Relaxed structures: GaSe

One point defect at a time was put into a sheet of GaSe: Ga vacancy; Se vacancy; Ga-on-Se antisite. The perfect cell has 36 atoms. Its lattice was held, and the atoms relaxed.

A neutral Ga-on-Se antisite in a sheet of GaSe, 36-atom cell, spin-polarized, relaxed in r2SCAN (VASP):
36
Lattice="11.3023 0 0 -5.6512 9.7881 0 0 0 17.809" pbc="T T F"
Se 5.665 1.099 6.502
Se 9.405 1.099 6.502
Se -0.017 4.356 6.502
Se 3.785 4.356 6.502
Se -1.887 7.595 6.502
Se 5.654 7.595 6.502
Se 7.535 4.35 6.587
Se 1.884 7.613 6.553
Se 1.884 1.088 6.681
Ga 7.535 0.018 7.684
Ga -1.863 3.251 7.7
Ga 5.631 3.251 7.7
Ga 1.884 3.352 7.704
Ga -3.767 6.549 7.7
Ga -0.015 6.517 7.684
Ga 3.783 6.517 7.684
Ga -1.806 9.743 7.704
Ga 5.573 9.743 7.704
Ga 7.535 0.013 10.128
Ga -1.86 3.249 10.143
Ga 5.627 3.249 10.143
Ga -0.011 6.519 10.128
Ga 3.779 6.519 10.128
Ga -3.767 6.553 10.143
Ga 1.884 3.443 10.155
Ga -1.728 9.698 10.155
Ga 5.495 9.698 10.155
Ga 1.884 1.088 10.638
Se 5.695 1.09 11.338
Se 9.375 1.09 11.338
Se -0.024 4.387 11.338
Se 3.791 4.387 11.338
Se 7.535 4.35 11.256
Se -1.864 7.574 11.338
Se 1.884 7.613 11.264
Se 5.631 7.574 11.338
